Computed properties of FePt4PdP (P4/mmm)

The starting structure is a calculated one from the Open Quantum Materials Database.

Method
PBEsol: plane-wave DFT (VASP), gave the structure
SevenNet-0: machine-learned potential, relaxed for itself

Computing times, on virtual CPUs of a shared Intel Xeon server
Method | k-points | One run
PBEsol (VASP) | 8×8×2 | not given
r2SCAN (VASP) | 8×8×2 | not given
SevenNet-0 | n/a | under 1 s on 1 CPU
PBEsol+DMFT (w2dynamics) | 10×10×6 | 14 min on 8 CPUs
One run is the wall time to compute the 14-atom cell from scratch, at fixed geometry with those k-points, plus any analysis of its bands, orbitals and charges, which differs between methods. DMFT's k-points and times are for primitive cells, which can have fewer atoms, and one run covers its bands and all the iterations of its loop.

The formation energy's elemental references include orthorhombic P. The anisotropy is the energy with the spins across an axis, as a mean over such directions, less that with them along it. Here that axis is the magnetic structure's main axis of symmetry. It is the spin-orbit part alone, with no dipolar or shape energy, for a perfectly ordered crystal at 0 K, from the magnetic force theorem on a finer k-mesh than the one listed (in the first method, 17×17×5). In tests on 17 metals, PBEsol gave the measured sign for 16, but came within a factor of two for only 10. Bulk FePt4PdP was computed with one antiparallel order, which can lower its symmetry. At its relaxed geometry under PBEsol, the parallel order ends about 60 meV per magnetic atom higher, and no other order was tried.

Structure
The crystal is tetragonal (P4/mmm). Its 14-atom cell in POSCAR format:
FePt4PdP
1.0
3.8859 0 0
0 3.8859 0
0 0 13.5394
P Fe Pd Pt
2 2 2 8
Direct
0.5 0.5 0.25
0.5 0.5 0.75
0 0 0
0 0 0.5
0.5 0.5 0
0.5 0.5 0.5
0 0.5 0.1429
0 0.5 0.3571
0.5 0 0.1429
0.5 0 0.3571
0 0.5 0.6429
0 0.5 0.8571
0.5 0 0.6429
0.5 0 0.8571

Properties
Property | PBEsol | SevenNet-0
Formation energy (eV/atom) | −0.332 | −0.264
Volume per atom (Å³) | 14.60 | 15.12
Magnetocrystalline anisotropy (positive for an easy axis), in meV/atom | −0.407 | n/a
Magnetocrystalline anisotropy per volume (positive for an easy axis), in MJ/m³ | −4.46 | n/a

It has no band gap in PBEsol, and the states at the Fermi level are mainly Fe d and Pt d. Dynamical mean-field theory (PBEsol+DMFT in w2dynamics; U = 6.6 eV and J = 0.82 eV on Fe d; U = 5.1 eV and J = 0.7 eV on Pd d; a static U of 2 eV on P p) describes the paramagnet at 600 K. Such results depend on U and J, and some true Mott insulators stay metals. The paramagnet is a bad metal, in which d electrons of Fe scatter too strongly to form quasiparticles, so it has no mass enhancement. It has unscreened d moments of up to 3.1 μB.

Stability
At 0 K, SevenNet-0 finds no imaginary vibration in a supercell of 56 atoms.